Relaxed structures: RhPtCu6

In RhPtCu6, one Rh atom in 4 was replaced by Ni or Pd. All runs used one cell of 32 atoms, in which the atoms and the lattice relaxed.

RhPtCu6 (P4/mmm), relaxed in r2SCAN:
{"group": "P4/mmm", "cell": {"a": 3.667, "c": 7.326}, "sites": [["Cu", "1c", 0.5, 0.5, 0], ["Cu", "1d", 0.5, 0.5, 0.5], ["Cu", "4i", 0, 0.5, 0.2477], ["Pt", "1b", 0, 0, 0.5], ["Rh", "1a", 0, 0, 0]]}

RhPtCu6 (P4/mmm), relaxed in PBEsol:
{"group": "P4/mmm", "cell": {"a": 3.652, "c": 7.291}, "sites": [["Cu", "1c", 0.5, 0.5, 0], ["Cu", "1d", 0.5, 0.5, 0.5], ["Cu", "4i", 0, 0.5, 0.2477], ["Pt", "1b", 0, 0, 0.5], ["Rh", "1a", 0, 0, 0]]}

RhPtCu6 (P4/mmm), relaxed in HSE06:
{"group": "P4/mmm", "cell": {"a": 3.686, "c": 7.441}, "sites": [["Cu", "1c", 0.5, 0.5, 0], ["Cu", "1d", 0.5, 0.5, 0.5], ["Cu", "4i", 0, 0.5, 0.2479], ["Pt", "1b", 0, 0, 0.5], ["Rh", "1a", 0, 0, 0]]}

Ni substituting for Rh in RhPtCu6 (P4/mmm), 1 in 4, relaxed in r2SCAN:
{"group": "I4/mmm", "cell": {"a": 7.322, "c": 14.569}, "sites": [["Cu", "8f", 0.25, 0.25, 0.25], ["Cu", "8h", 0.2468, 0.2468, 0], ["Cu", "16n", 0, 0.2461, 0.122], ["Cu", "16n", 0, 0.2508, 0.3765], ["Ni", "2a", 0, 0, 0], ["Pt", "4d", 0, 0.5, 0.25], ["Pt", "4e", 0, 0, 0.2502], ["Rh", "2b", 0, 0, 0.5], ["Rh", "4c", 0, 0.5, 0]]}

Ni substituting for Rh in RhPtCu6 (P4/mmm), 1 in 4, relaxed in PBEsol:
{"group": "I4/mmm", "cell": {"a": 7.29, "c": 14.511}, "sites": [["Cu", "8f", 0.25, 0.25, 0.25], ["Cu", "8h", 0.247, 0.247, 0], ["Cu", "16n", 0, 0.2463, 0.1221], ["Cu", "16n", 0, 0.2509, 0.3765], ["Ni", "2a", 0, 0, 0], ["Pt", "4d", 0, 0.5, 0.25], ["Pt", "4e", 0, 0, 0.2503], ["Rh", "2b", 0, 0, 0.5], ["Rh", "4c", 0, 0.5, 0]]}

Ni substituting for Rh in RhPtCu6 (P4/mmm), 1 in 4, relaxed in HSE06:
{"group": "I4/mmm", "cell": {"a": 7.377, "c": 14.742}, "sites": [["Cu", "8f", 0.25, 0.25, 0.25], ["Cu", "8h", 0.2476, 0.2476, 0], ["Cu", "16n", 0, 0.247, 0.1221], ["Cu", "16n", 0, 0.2505, 0.3763], ["Ni", "2a", 0, 0, 0], ["Pt", "4d", 0, 0.5, 0.25], ["Pt", "4e", 0, 0, 0.2496], ["Rh", "2b", 0, 0, 0.5], ["Rh", "4c", 0, 0.5, 0]]}

Pd substituting for Rh in RhPtCu6 (P4/mmm), 1 in 4, relaxed in r2SCAN:
{"group": "I4/mmm", "cell": {"a": 7.342, "c": 14.663}, "sites": [["Cu", "8f", 0.25, 0.25, 0.25], ["Cu", "8h", 0.2488, 0.2488, 0.5], ["Cu", "16n", 0, 0.2501, 0.3761], ["Cu", "16n", 0, 0.251, 0.1241], ["Pd", "2a", 0, 0, 0], ["Pt", "4d", 0, 0.5, 0.25], ["Pt", "4e", 0, 0, 0.2497], ["Rh", "2b", 0, 0, 0.5], ["Rh", "4c", 0, 0.5, 0]]}

Pd substituting for Rh in RhPtCu6 (P4/mmm), 1 in 4, relaxed in PBEsol:
{"group": "I4/mmm", "cell": {"a": 7.309, "c": 14.596}, "sites": [["Cu", "8f", 0.25, 0.25, 0.25], ["Cu", "8h", 0.249, 0.249, 0.5], ["Cu", "16n", 0, 0.2501, 0.3761], ["Cu", "16n", 0, 0.2508, 0.1242], ["Pd", "2a", 0, 0, 0], ["Pt", "4d", 0, 0.5, 0.25], ["Pt", "4e", 0, 0, 0.2498], ["Rh", "2b", 0, 0, 0.5], ["Rh", "4c", 0, 0.5, 0]]}

Pd substituting for Rh in RhPtCu6 (P4/mmm), 1 in 4, relaxed in HSE06:
{"group": "I4/mmm", "cell": {"a": 7.399, "c": 14.824}, "sites": [["Cu", "8f", 0.25, 0.25, 0.25], ["Cu", "8h", 0.2482, 0.2482, 0.5], ["Cu", "16n", 0, 0.2498, 0.3759], ["Cu", "16n", 0, 0.2515, 0.1242], ["Pd", "2a", 0, 0, 0], ["Pt", "4d", 0, 0.5, 0.25], ["Pt", "4e", 0, 0, 0.2492], ["Rh", "2b", 0, 0, 0.5], ["Rh", "4c", 0, 0.5, 0]]}
